V4ZrS5Se5 (P3m1)

This crystal was modelled from Hf4ZrS5Se5 (P3m1; itself made from HfSe2 by substitution) by replacing Hf by V.

r2SCAN+D3(BJ): meta-GGA DFT (our DFT code), gave the structure
rVV10: plane-wave DFT (our DFT code), relaxed for itself

Computing times, on virtual CPUs of a shared AMD EPYC server
Method | k-points | One run
r2SCAN+D3(BJ) (our DFT code) | 10×10×1 | 2.6 min on 1 CPU
r2SCAN+D3(BJ) (GPAW) | 10×10×1 | not given
rVV10 (our DFT code) | 10×10×1 | 1.8 min on 1 CPU
r2SCAN (our DFT code) | 10×10×1 | 96 s on 1 CPU
MS-PBEl (VASP) | 10×10×1 | not given
One run is the wall time to compute the 15-atom cell from scratch, at fixed geometry with those k-points, plus any analysis of its bands, orbitals and charges, which differs between methods.

r2SCAN+D3(BJ) tends to overstate a metal's moments. The formation energy's elemental references include the S8 molecule. The density of states is a broadened average over interpolated bands, and can be 20% or more from the value at the Fermi level itself. Bulk V4ZrS5Se5 was computed with parallel spins. At its relaxed geometry under rVV10, the lower of two antiparallel starts ends within 15 meV per magnetic atom, so the true order is left open.

The crystal is trigonal (P3m1). Its primitive cell in POSCAR format:
V4ZrS5Se5
1.0
3.4234 0 0
-1.7117 2.9648 0
0 0 29.334
S Se Zr V
5 5 1 4
Direct
0.3333 0.6667 0.0519
0.6667 0.3333 0.352
0.6667 0.3333 0.541
0.3333 0.6667 0.4442
0.6667 0.3333 0.7519
0.6667 0.3333 0.1506
0.3333 0.6667 0.2544
0.3333 0.6667 0.6528
0.6667 0.3333 0.9541
0.3333 0.6667 0.8497
0 0 0.593
0 0 0.0076
0 0 0.2026
0 0 0.3981
0 0 0.7961

Property | r2SCAN+D3(BJ) | rVV10
Formation energy (eV/atom) | −1.069 | −0.905
Spin moment per atom (μB) | 0.28 | 0.26
Volume per atom (Å³) | 19.85 | 20.44
Density of states within 0.4 eV of E_F (states/eV per atom) | 0.53 | 0.68

It has no band gap in r2SCAN+D3(BJ), and the states at the Fermi level are mainly V d. The hybrid HISS in our DFT code has no result, as its electronic state failed the program's own checks. The hybrid HSE06+D3(BJ) in our DFT code has no result, as its electronic state failed the program's own checks.